Relaxed structures: Cu3AsS4

Biaxial strain was applied to Cu3AsS4 in the (001) plane. Positive strain is tensile. The atoms and the rest of the lattice relaxed, so that the only stress is the imposed one.

Cu3AsS4 (P-43m), relaxed in PBEsol+D3 (GPAW):
{"group": "P-43m", "cell": {"a": 5.198}, "sites": [["As", "1a", 0, 0, 0], ["Cu", "3c", 0, 0.5, 0.5], ["S", "4e", 0.2554, 0.2554, 0.2554]]}

Cu3AsS4 (P-43m), relaxed in rMS-RPBEl (VASP):
{"group": "P-43m", "cell": {"a": 5.3}, "sites": [["As", "1a", 0, 0, 0], ["Cu", "3c", 0, 0.5, 0.5], ["S", "4e", 0.2529, 0.2529, 0.2529]]}

Cu3AsS4 (P-43m), +0.8% biaxial strain in the (001) plane, relaxed in r2SCAN (our DFT code):
{"group": "P-42m", "cell": {"a": 5.301, "c": 5.206}, "sites": [["As", "1a", 0, 0, 0], ["Cu", "1d", 0.5, 0.5, 0], ["Cu", "2f", 0, 0.5, 0.5], ["S", "4n", 0.2521, 0.2521, 0.2527]]}

Cu3AsS4 (P-43m), +0.8% biaxial strain in the (001) plane, relaxed in PBEsol (our DFT code):
{"group": "P-42m", "cell": {"a": 5.27, "c": 5.173}, "sites": [["As", "1a", 0, 0, 0], ["Cu", "1d", 0.5, 0.5, 0], ["Cu", "2f", 0, 0.5, 0.5], ["S", "4n", 0.2564, 0.2564, 0.257]]}

Cu3AsS4 (P-43m), +0.8% biaxial strain in the (001) plane, relaxed in PBEsol+D3 (GPAW):
{"group": "P-42m", "cell": {"a": 5.24, "c": 5.14}, "sites": [["As", "1a", 0, 0, 0], ["Cu", "1d", 0.5, 0.5, 0], ["Cu", "2f", 0, 0.5, 0.5], ["S", "4n", 0.2553, 0.2553, 0.2558]]}

Cu3AsS4 (P-43m), +0.8% biaxial strain in the (001) plane, relaxed in rMS-RPBEl (VASP):
{"group": "P-42m", "cell": {"a": 5.342, "c": 5.256}, "sites": [["As", "1a", 0, 0, 0], ["Cu", "1d", 0.5, 0.5, 0], ["Cu", "2f", 0, 0.5, 0.5], ["S", "4n", 0.2528, 0.2528, 0.2534]]}

Cu3AsS4 (P-43m), +0.8% biaxial strain in the (001) plane, relaxed in HSE06 (our DFT code):
{"group": "P-42m", "cell": {"a": 5.324, "c": 5.231}, "sites": [["As", "1a", 0, 0, 0], ["Cu", "1d", 0.5, 0.5, 0], ["Cu", "2f", 0, 0.5, 0.5], ["S", "4n", 0.2428, 0.2428, 0.2436]]}

Cu3AsS4 (P-43m), +1.6% biaxial strain in the (001) plane, relaxed in r2SCAN (our DFT code):
{"group": "P-42m", "cell": {"a": 5.343, "c": 5.153}, "sites": [["As", "1a", 0, 0, 0], ["Cu", "1d", 0.5, 0.5, 0], ["Cu", "2f", 0, 0.5, 0.5], ["S", "4n", 0.2519, 0.2519, 0.2532]]}

Cu3AsS4 (P-43m), +1.6% biaxial strain in the (001) plane, relaxed in PBEsol (our DFT code):
{"group": "P-42m", "cell": {"a": 5.311, "c": 5.117}, "sites": [["As", "1a", 0, 0, 0], ["Cu", "1d", 0.5, 0.5, 0], ["Cu", "2f", 0, 0.5, 0.5], ["S", "4n", 0.2562, 0.2562, 0.2574]]}

Cu3AsS4 (P-43m), +1.6% biaxial strain in the (001) plane, relaxed in PBEsol+D3 (GPAW):
{"group": "P-42m", "cell": {"a": 5.282, "c": 5.081}, "sites": [["As", "1a", 0, 0, 0], ["Cu", "1d", 0.5, 0.5, 0], ["Cu", "2f", 0, 0.5, 0.5], ["S", "4n", 0.2551, 0.2551, 0.2562]]}

Cu3AsS4 (P-43m), +1.6% biaxial strain in the (001) plane, relaxed in rMS-RPBEl (VASP):
{"group": "P-42m", "cell": {"a": 5.385, "c": 5.213}, "sites": [["As", "1a", 0, 0, 0], ["Cu", "1d", 0.5, 0.5, 0], ["Cu", "2f", 0, 0.5, 0.5], ["S", "4n", 0.2527, 0.2527, 0.2538]]}

Cu3AsS4 (P-43m), +1.6% biaxial strain in the (001) plane, relaxed in HSE06 (our DFT code):
{"group": "P-42m", "cell": {"a": 5.367, "c": 5.181}, "sites": [["As", "1a", 0, 0, 0], ["Cu", "1d", 0.5, 0.5, 0], ["Cu", "2f", 0, 0.5, 0.5], ["S", "4n", 0.2422, 0.2422, 0.2438]]}

Cu3AsS4 (P-43m), +2.4% biaxial strain in the (001) plane, relaxed in r2SCAN (our DFT code):
{"group": "P-42m", "cell": {"a": 5.385, "c": 5.1}, "sites": [["As", "1a", 0, 0, 0], ["Cu", "1d", 0.5, 0.5, 0], ["Cu", "2f", 0, 0.5, 0.5], ["S", "4n", 0.2518, 0.2518, 0.2537]]}

Cu3AsS4 (P-43m), +2.4% biaxial strain in the (001) plane, relaxed in PBEsol (our DFT code):
{"group": "P-42m", "cell": {"a": 5.353, "c": 5.061}, "sites": [["As", "1a", 0, 0, 0], ["Cu", "1d", 0.5, 0.5, 0], ["Cu", "2f", 0, 0.5, 0.5], ["S", "4n", 0.2561, 0.2561, 0.2578]]}

Cu3AsS4 (P-43m), +2.4% biaxial strain in the (001) plane, relaxed in PBEsol+D3 (GPAW):
{"group": "P-42m", "cell": {"a": 5.324, "c": 5.022}, "sites": [["As", "1a", 0, 0, 0], ["Cu", "1d", 0.5, 0.5, 0], ["Cu", "2f", 0, 0.5, 0.5], ["S", "4n", 0.255, 0.255, 0.2566]]}

Cu3AsS4 (P-43m), +2.4% biaxial strain in the (001) plane, relaxed in rMS-RPBEl (VASP):
{"group": "P-42m", "cell": {"a": 5.427, "c": 5.163}, "sites": [["As", "1a", 0, 0, 0], ["Cu", "1d", 0.5, 0.5, 0], ["Cu", "2f", 0, 0.5, 0.5], ["S", "4n", 0.2525, 0.2525, 0.2542]]}

Cu3AsS4 (P-43m), +2.4% biaxial strain in the (001) plane, relaxed in HSE06 (our DFT code):
{"group": "P-42m", "cell": {"a": 5.409, "c": 5.13}, "sites": [["As", "1a", 0, 0, 0], ["Cu", "1d", 0.5, 0.5, 0], ["Cu", "2f", 0, 0.5, 0.5], ["S", "4n", 0.2417, 0.2417, 0.2441]]}

Cu3AsS4 (P-43m), +2.4% biaxial strain in the (001) plane, other dimensions held, relaxed in r2SCAN (our DFT code):
{"group": "P-42m", "cell": {"a": 5.385, "c": 5.259}, "sites": [["As", "1a", 0, 0, 0], ["Cu", "1d", 0.5, 0.5, 0], ["Cu", "2f", 0, 0.5, 0.5], ["S", "4n", 0.2524, 0.2524, 0.2533]]}

Cu3AsS4 (P-43m), +2.4% biaxial strain in the (001) plane, other dimensions held, relaxed in PBEsol (our DFT code):
{"group": "P-42m", "cell": {"a": 5.353, "c": 5.228}, "sites": [["As", "1a", 0, 0, 0], ["Cu", "1d", 0.5, 0.5, 0], ["Cu", "2f", 0, 0.5, 0.5], ["S", "4n", 0.2566, 0.2566, 0.2574]]}

Cu3AsS4 (P-43m), +2.4% biaxial strain in the (001) plane, other dimensions held, relaxed in PBEsol+D3 (GPAW):
{"group": "P-42m", "cell": {"a": 5.324, "c": 5.199}, "sites": [["As", "1a", 0, 0, 0], ["Cu", "1d", 0.5, 0.5, 0], ["Cu", "2f", 0, 0.5, 0.5], ["S", "4n", 0.2556, 0.2556, 0.2563]]}

Cu3AsS4 (P-43m), +2.4% biaxial strain in the (001) plane, other dimensions held, relaxed in rMS-RPBEl (VASP):
{"group": "P-42m", "cell": {"a": 5.427, "c": 5.3}, "sites": [["As", "1a", 0, 0, 0], ["Cu", "1d", 0.5, 0.5, 0], ["Cu", "2f", 0, 0.5, 0.5], ["S", "4n", 0.2529, 0.2529, 0.2537]]}

Cu3AsS4 (P-43m), +2.4% biaxial strain in the (001) plane, other dimensions held, relaxed in HSE06 (our DFT code):
{"group": "P-42m", "cell": {"a": 5.409, "c": 5.282}, "sites": [["As", "1a", 0, 0, 0], ["Cu", "1d", 0.5, 0.5, 0], ["Cu", "2f", 0, 0.5, 0.5], ["S", "4n", 0.241, 0.241, 0.2421]]}
